Crystal record: Ta5Ti2C7 (R-3m)

The starting structure is that of TaC (Fm-3m), with 2/7 of the Ta replaced by Ti in one ordered arrangement.

How was it computed?
Structure relaxed by r2SCAN in a DFT program. Relaxed separately: PBEsol and the machine-learned potential PET-OMat-S.

Computing times, on virtual CPUs of a shared AMD EPYC server
Method | k-points | One run
r2SCAN | 11×11×11 | 82 s on 4 CPUs
PBEsol | 11×11×11 | 78 s on 2 CPUs
PET-OMat-S | n/a | under 1 s on 1 CPU
One run is the wall time to compute the 14-atom cell from scratch, at fixed geometry with those k-points, plus any analysis of its bands, orbitals and charges, which differs between methods.

The formation energy's elemental references include diamond-cubic C. The density of states is a broadened average over interpolated bands, and can be 20% or more from the value at the Fermi level itself. The k-mesh alone can make changes of about 3% in the density of states, so its trend here is hardly resolved.

Where are the atoms?
{"space_group": "R-3m (No. 166, hexagonal axes)", "abc_angstrom": [3.133, 3.133, 53.628], "angles": [90, 90, 120], "sites": [["C", "6c", 0, 0, 0.3574], ["C", "6c", 0, 0, 0.0724], ["C", "6c", 0, 0, 0.2131], ["C", "3b", 0, 0, 0.5], ["Ti", "6c", 0, 0, 0.144], ["Ta", "6c", 0, 0, 0.285], ["Ta", "3a", 0, 0, 0], ["Ta", "6c", 0, 0, 0.4301]]}

What does the calculation predict?
Property | r2SCAN | PBEsol | PET-OMat-S
Formation energy (eV/atom) | −0.845 | −0.768 | −0.726
Bulk modulus (GPa) | n/a | 319 | 297
Density of states within 0.4 eV of E_F (states/eV per atom) | 0.29 | 0.30 | n/a
Shear modulus (GPa) | n/a | 217 | 181

What is known of its stability?
At 0 K, PBEsol finds no imaginary vibration at the zone centre.